Relaxed structures: InAl4P3Sb2

In InAl4P3Sb2, one Sb atom in 6 (site 2 of 2) was replaced by Ge or Sn. All runs used one cell of 30 atoms, in which the atoms and the lattice relaxed.

InAl4P3Sb2 (Cm), relaxed in r2SCAN (VASP):
{"group": "Cm", "cell": {"a": 13.545, "b": 4.129, "c": 10.094, "beta": 119.13}, "sites": [["Al", "2a", 0.0053, 0, 0.0225], ["Al", "2a", 0.0794, 0.5, 0.3702], ["Al", "2a", 0.2967, 0.5, 0.2052], ["Al", "2a", 0.4001, 0, 0.5738], ["In", "2a", 0.2207, 0, 0.8267], ["P", "2a", 0.1007, 0.5, 0.1478], ["P", "2a", 0.3192, 0.5, 0.986], ["P", "2a", 0.3906, 0, 0.3329], ["Sb", "2a", 0.1929, 0, 0.533], ["Sb", "2a", 0.4944, 0.5, 0.752]]}

InAl4P3Sb2 (Cm), relaxed in PBEsol (VASP):
{"group": "Cm", "cell": {"a": 13.517, "b": 4.123, "c": 10.069, "beta": 119.2}, "sites": [["Al", "2a", 0.0054, 0, 0.0229], ["Al", "2a", 0.0793, 0.5, 0.3701], ["Al", "2a", 0.2963, 0.5, 0.2053], ["Al", "2a", 0.4006, 0, 0.5735], ["In", "2a", 0.221, 0, 0.8272], ["P", "2a", 0.1006, 0.5, 0.1475], ["P", "2a", 0.3188, 0.5, 0.9856], ["P", "2a", 0.3901, 0, 0.3317], ["Sb", "2a", 0.1932, 0, 0.5337], ["Sb", "2a", 0.4947, 0.5, 0.7524]]}

Ge substituting for Sb (site 2 of 2) in InAl4P3Sb2 (Cm), 1 in 6, relaxed in r2SCAN (VASP):
30
Lattice="6.7724 -6.0755 0.0194 6.7724 6.0755 0.0194 -4.9003 0 8.8378" pbc="T T T"
P 9.159 -2.044 0.15
P 2.386 0.019 0.131
P 9.13 2.025 0.153
In 2.935 -2.02 1.543
In 3.147 2.025 1.543
In 9.707 -0.005 1.562
Sb 5.632 -1.988 2.205
Sb -1.14 -0.037 2.185
Ge 5.663 2.025 2.167
Al 6.004 0.154 3.749
Al 6.004 3.897 3.749
Al 6.055 -4.05 3.813
Sb 1.828 -2.023 4.119
Sb 8.6 -0.003 4.138
Sb 1.881 2.025 4.076
Al 2.621 -4.05 5.6
Al 2.598 0.018 5.619
Al 2.598 4.032 5.619
P 4.987 -4.05 5.918
P 4.972 0.01 5.89
P 4.972 4.041 5.89
Al -1.139 -0.016 7.038
Al 5.634 -2.009 7.058
Al 5.609 2.025 7.063
P 1.217 -4.05 7.54
P 1.224 0.009 7.565
P 1.224 4.042 7.565
Al 1.924 -2.029 8.661
Al 8.696 0.004 8.681
Al 1.864 2.025 8.791

Ge substituting for Sb (site 2 of 2) in InAl4P3Sb2 (Cm), 1 in 6, relaxed in PBEsol (VASP):
30
Lattice="6.761 -6.0586 0.0172 6.761 6.0586 0.0172 -4.895 0 8.8208" pbc="T T T"
P 2.386 0.02 0.133
P 9.147 -2.04 0.151
P 9.12 2.02 0.152
In 2.932 -2.014 1.536
In 3.143 2.02 1.533
In 9.693 -0.005 1.554
Sb 5.623 -1.981 2.198
Sb -1.138 -0.039 2.181
Ge 5.654 2.02 2.156
Al 5.981 0.157 3.742
Al 5.981 3.882 3.742
Al 6.036 -4.039 3.806
Sb 1.818 -2.014 4.1
Sb 8.579 -0.005 4.117
Sb 1.878 2.02 4.053
Al 2.615 -4.039 5.588
Al 2.592 0.019 5.608
Al 2.592 4.02 5.608
P 4.976 -4.039 5.914
P 4.961 0.008 5.883
P 4.961 4.031 5.883
Al 5.626 -2.004 7.042
Al -1.135 -0.016 7.025
Al 5.603 2.02 7.046
P 1.211 -4.039 7.523
P 1.219 0.011 7.552
P 1.219 4.028 7.552
Al 1.919 -2.023 8.64
Al 8.68 0.004 8.658
Al 1.862 2.02 8.769

Sn substituting for Sb (site 2 of 2) in InAl4P3Sb2 (Cm), 1 in 6, relaxed in r2SCAN (VASP):
30
Lattice="6.7987 -6.0983 0.0203 6.7987 6.0983 0.0203 -4.9183 0 8.907" pbc="T T T"
P 9.166 -2.039 0.149
P 2.367 0.007 0.129
P 9.205 2.033 0.139
In 3.027 2.033 1.544
In 2.935 -2.028 1.552
In 9.734 -0.005 1.572
Sb 5.645 -1.996 2.216
Sb -1.154 -0.037 2.195
Sn 5.691 2.033 2.17
Al 6.068 -4.066 3.846
Al 6.068 0.049 3.889
Al 6.068 4.017 3.889
Sb 1.871 2.033 4.127
Sb 1.874 -2.03 4.155
Sb 8.673 -0.003 4.176
Al 2.625 -4.066 5.64
Al 2.618 0.014 5.634
Al 2.618 4.052 5.634
P 4.996 -4.066 5.962
P 4.991 -0.001 5.989
P 4.991 4.067 5.989
Al 5.643 -2.036 7.13
Al -1.155 0.004 7.11
Al 5.665 2.033 7.125
P 1.239 -4.066 7.6
P 1.229 0.001 7.579
P 1.229 4.065 7.579
Al 1.919 -2.021 8.717
Al 8.717 -0.012 8.737
Al 1.935 2.033 8.724

Sn substituting for Sb (site 2 of 2) in InAl4P3Sb2 (Cm), 1 in 6, relaxed in PBEsol (VASP):
30
Lattice="6.7867 -6.0825 0.0173 6.7867 6.0825 0.0173 -4.9136 0 8.8842" pbc="T T T"
P 9.153 -2.035 0.149
P 2.367 0.008 0.132
P 9.194 2.028 0.138
In 2.932 -2.022 1.543
In 3.024 2.028 1.537
In 9.719 -0.005 1.561
Sb 5.634 -1.987 2.207
Sb -1.153 -0.04 2.189
Sn 5.684 2.028 2.155
Al 6.049 -4.055 3.832
Al 6.045 0.055 3.877
Al 6.045 4 3.877
Sb 1.865 -2.023 4.133
Sb 1.865 2.028 4.104
Sb 8.652 -0.004 4.15
Al 2.618 -4.055 5.624
Al 2.611 0.014 5.619
Al 2.611 4.041 5.619
P 4.983 -4.055 5.949
P 4.977 -0.002 5.98
P 4.977 4.057 5.98
Al 5.634 -2.033 7.108
Al -1.153 0.006 7.091
Al 5.659 2.028 7.103
P 1.235 -4.055 7.58
P 1.221 0.002 7.558
P 1.221 4.053 7.558
Al 1.912 -2.014 8.691
Al 8.699 -0.013 8.708
Al 1.933 2.028 8.692
